Relaxed structures: Co2Pd2Ni3

Shear strain was applied to Co2Pd2Ni3 between [010] and [100]. The strain is the decrease of the right angle between them, in hundredths of a radian. Indices refer to the conventional cell of the ordered crystal (Cm). Only the atoms relaxed in the strained cells.

Co2Pd2Ni3 (Cm), +1.5% shear strain between [010] and [100], spin-polarized, relaxed in PBEsol:
7
Lattice="-1.8273 -4.0574 -0.0001 1.7667 -4.0305 -0.0001 0.0061 0.816 5.6456" pbc="T T T"
Co -0.04 -5.701 0.812
Ni -0.026 -3.19 1.612
Pd -0.006 -0.812 2.469
Co -0.041 -6.472 3.197
Ni -0.031 -4.029 4.032
Ni -0.019 -1.611 4.85
Pd -0.055 -7.273 5.611

Co2Pd2Ni3 (Cm), +3% shear strain between [010] and [100], spin-polarized, relaxed in PBEsol:
7
Lattice="-1.8577 -4.0709 -0.0001 1.7364 -4.017 -0.0001 0.0122 0.816 5.6456" pbc="T T T"
Co -0.079 -5.701 0.812
Ni -0.052 -3.19 1.611
Pd -0.012 -0.812 2.469
Co -0.082 -6.471 3.197
Ni -0.061 -4.029 4.032
Ni -0.039 -1.612 4.85
Pd 1.747 -3.202 5.611

Co2Pd2Ni3 (Cm), +4.5% shear strain between [010] and [100], spin-polarized, relaxed in PBEsol:
7
Lattice="-1.888 -4.0844 -0.0001 1.706 -4.0035 -0.0001 0.0184 0.816 5.6456" pbc="T T T"
Co -0.119 -5.7 0.812
Ni -0.078 -3.19 1.611
Pd -0.017 -0.812 2.469
Co -0.123 -6.469 3.198
Ni -0.092 -4.029 4.032
Ni -0.058 -1.614 4.849
Pd 1.722 -3.19 5.611
